Relaxed structures: LiFe6Ge4

Biaxial strain was applied to LiFe6Ge4 in the (0001) plane. Positive strain is tensile. The atoms and the rest of the lattice relaxed, so that the only stress is the imposed one.

LiFe6Ge4 (R-3m), -1.5% biaxial strain in the (0001) plane, spin-polarized, relaxed in PBEsol (GPAW):
{"group": "R-3m", "cell": {"a": 4.886, "c": 19.334}, "sites": [["Fe", "18h", 0.0072, 0.5036, 0.1038], ["Ge", "6c", 0, 0, 0.1271], ["Ge", "6c", 0, 0, 0.3319], ["Li", "3a", 0, 0, 0]]}

LiFe6Ge4 (R-3m), -0.75% biaxial strain in the (0001) plane, spin-polarized, relaxed in PBEsol (GPAW):
{"group": "R-3m", "cell": {"a": 4.923, "c": 19.235}, "sites": [["Fe", "18h", 0.008, 0.504, 0.1041], ["Ge", "6c", 0, 0, 0.127], ["Ge", "6c", 0, 0, 0.3318], ["Li", "3a", 0, 0, 0]]}

LiFe6Ge4 (R-3m), +0.75% biaxial strain in the (0001) plane, spin-polarized, relaxed in PBEsol (GPAW):
{"group": "R-3m", "cell": {"a": 4.997, "c": 19.058}, "sites": [["Fe", "18h", 0.0098, 0.5049, 0.1046], ["Ge", "6c", 0, 0, 0.127], ["Ge", "6c", 0, 0, 0.3315], ["Li", "3a", 0, 0, 0]]}

LiFe6Ge4 (R-3m), +1.5% biaxial strain in the (0001) plane, spin-polarized, relaxed in PBEsol (GPAW):
{"group": "R-3m", "cell": {"a": 5.034, "c": 19.002}, "sites": [["Fe", "18h", 0.0109, 0.5054, 0.105], ["Ge", "6c", 0, 0, 0.1271], ["Ge", "6c", 0, 0, 0.3314], ["Li", "3a", 0, 0, 0]]}

LiFe6Ge4 (R-3m), +1.5% biaxial strain in the (0001) plane, other dimensions held, spin-polarized, relaxed in PBEsol (GPAW):
{"group": "R-3m", "cell": {"a": 5.034, "c": 19.145}, "sites": [["Fe", "18h", 0.0105, 0.5053, 0.105], ["Ge", "6c", 0, 0, 0.1271], ["Ge", "6c", 0, 0, 0.3314], ["Li", "3a", 0, 0, 0]]}
